Relaxed structures: YInSSe2

Sheets with different numbers of (0001) layers were taken from layered YInSSe2, stacked as in the bulk. Indices refer to the conventional cell of the ordered crystal (R3m). Each sheet stands free in vacuum, and its atoms and in-plane lattice relaxed.

YInSSe2 (R3m), relaxed in PBE+D3(BJ) (VASP):
{"group": "R3m", "cell": {"a": 4.0, "c": 27.635}, "sites": [["In", "3a", 0, 0, 0.4012], ["S", "3a", 0, 0, 0.2197], ["Se", "3a", 0, 0, 0.7819], ["Se", "3a", 0, 0, 0.9995], ["Y", "3a", 0, 0, 0.5978]]}

A sheet of YInSSe2 (R3m), 1 layer, relaxed in PBE+D3(BJ) (VASP):
5
Lattice="4.001 0 0 -2.0005 3.465 0 0 0 19.3261" pbc="T T F"
Se 0 2.31 6.49
In 2 1.155 7.824
Se 0 0 9.682
Y 0 2.31 11.607
S 2 1.155 12.822

A sheet of YInSSe2 (R3m), 2 layers, relaxed in PBE+D3(BJ) (VASP):
10
Lattice="4.0006 0 0 -2.0003 3.4646 0 0 0 28.5374" pbc="T T F"
Se 0 2.31 6.463
In 2 1.155 7.798
Se 0 0 9.656
Y 0 2.31 11.574
S 2 1.155 12.786
Se 0 0 15.737
In 0 2.31 17.066
Se 2 1.155 18.92
Y 0 0 20.845
S 0 2.31 22.061

A sheet of YInSSe2 (R3m), 3 layers, relaxed in PBE+D3(BJ) (VASP):
15
Lattice="4.0012 0 0 -2.0006 3.4651 0 0 0 37.7487" pbc="T T F"
Se 0 2.31 6.459
In 2.001 1.155 7.793
Se 0 0 9.65
Y 0 2.31 11.567
S 2.001 1.155 12.778
Se 0 0 15.712
In 0 2.31 17.04
Se 2.001 1.155 18.893
Y 0 0 20.81
S 0 2.31 22.02
Se 2.001 1.155 24.957
In 0 0 26.286
Se 0 2.31 28.139
Y 2.001 1.155 30.063
S 0 0 31.278
